Relaxed structures: SrMn2As2

Biaxial strain was applied to SrMn2As2 in the (0001) plane. Positive strain is tensile. Indices refer to the conventional cell of the ordered crystal (P-3m1). The atoms and the rest of the lattice relaxed, so that the only stress is the imposed one.

SrMn2As2 (P-3m1), spin-polarized, not the ground state, relaxed in PBEsol (Quantum ESPRESSO):
{"group": "P-3m1", "cell": {"a": 3.962, "c": 7.249}, "sites": [["As", "2d", "1/3", "2/3", 0.2834], ["Mn", "2d", "1/3", "2/3", 0.6105], ["Sr", "1a", 0, 0, 0]]}

SrMn2As2 (P-3m1), -2% biaxial strain in the (0001) plane, spin-polarized, not the ground state, relaxed in PBEsol (Quantum ESPRESSO):
{"group": "P-3m1", "cell": {"a": 3.883, "c": 7.357}, "sites": [["As", "2d", "1/3", "2/3", 0.2829], ["Mn", "2d", "1/3", "2/3", 0.6057], ["Sr", "1a", 0, 0, 0]]}

SrMn2As2 (P-3m1), -1% biaxial strain in the (0001) plane, spin-polarized, not the ground state, relaxed in PBEsol (Quantum ESPRESSO):
{"group": "P-3m1", "cell": {"a": 3.922, "c": 7.297}, "sites": [["As", "2d", "1/3", "2/3", 0.2833], ["Mn", "2d", "1/3", "2/3", 0.6081], ["Sr", "1a", 0, 0, 0]]}

SrMn2As2 (P-3m1), +1% biaxial strain in the (0001) plane, spin-polarized, not the ground state, relaxed in PBEsol (Quantum ESPRESSO):
{"group": "P-3m1", "cell": {"a": 4.001, "c": 7.209}, "sites": [["As", "2d", "1/3", "2/3", 0.2833], ["Mn", "2d", "1/3", "2/3", 0.6124], ["Sr", "1a", 0, 0, 0]]}

SrMn2As2 (P-3m1), +2% biaxial strain in the (0001) plane, spin-polarized, not the ground state, relaxed in PBEsol (Quantum ESPRESSO):
{"group": "P-3m1", "cell": {"a": 4.041, "c": 7.168}, "sites": [["As", "2d", "1/3", "2/3", 0.2829], ["Mn", "2d", "1/3", "2/3", 0.6142], ["Sr", "1a", 0, 0, 0]]}

SrMn2As2 (P-3m1), +2% biaxial strain in the (0001) plane, other dimensions held, spin-polarized, not the ground state, relaxed in PBEsol (Quantum ESPRESSO):
{"group": "P-3m1", "cell": {"a": 4.041, "c": 7.249}, "sites": [["As", "2d", "1/3", "2/3", 0.2839], ["Mn", "2d", "1/3", "2/3", 0.6128], ["Sr", "1a", 0, 0, 0]]}
